La8W2Te4SeS (C2/m)

This crystal was derived from La4SbTe2Se (P2/m) by replacing 50% of the Se by S in an ordered pattern, then replacing Sb by W.

Method
The geometry is from r2SCAN (500 eV cutoff) under symmetry constraints. Values from the hybrid HSE06 and PBEsol follow a separate relaxation.

Computing times, on virtual CPUs of a shared AMD EPYC server
Method | k-points | One run
r2SCAN | 5×5×5 | 2.5 min on 2 CPUs
PBEsol | 5×5×5 | 93 s on 2 CPUs
r2SCAN+SOC | 5×5×5 | 4.4 min on 8 CPUs
HSE06 | 5×5×5 | 86 s on 16 CPUs
One run is the wall time to compute the 16-atom cell from scratch, at fixed geometry with those k-points, plus any analysis of its bands, orbitals and charges, which differs between methods.

A machine-learned potential finds that this structure, once disturbed, distorts and gains at least 12 meV per atom. The formation energy's elemental references include the S8 molecule. HSE06 tends to make a metal's bands too wide and its moments too large, so a GGA is often nearer to measurement. The density of states is a broadened average over interpolated bands, and can be 20% or more from the value at the Fermi level itself.

Structure
data_La8W2Te4SeS
_symmetry_space_group_name_H-M 'C2/m'
_symmetry_Int_Tables_number 12
_cell_length_a 15.482
_cell_length_b 8.597
_cell_length_c 9.406
_cell_angle_alpha 90
_cell_angle_beta 125.46
_cell_angle_gamma 90
loop_
_atom_site_label
_atom_site_fract_x
_atom_site_fract_y
_atom_site_fract_z
S1 0 0.5 0
Se1 0 0 0
W1 0.25 0.25 0
Te1 0 0 0.5
Te2 0 0.5 0.5
Te3 0.25 0.25 0.5
La1 0.4677 0.2474 0.2059
La2 0.7409 0 0.2287
La3 0.2442 0 0.2316

Properties
Method | Formation energy (eV/atom) | Volume per atom (Å³) | Bulk modulus (GPa) | Density of states within 0.4 eV of E_F (states/eV per atom)
r2SCAN | −1.148 | 31.87 | 55 | 0.70
HSE06 | −1.059 | 31.56 | n/a | 0.48
PBEsol | −0.940 | 30.15 | 58 | 0.82

It has no band gap in r2SCAN, and the states at the Fermi level are mainly W d and La d. It has none in HSE06 either.

Stability
At 0 K, PBEsol finds it unstable, with imaginary vibration at the zone centre (down to 120i cm⁻¹).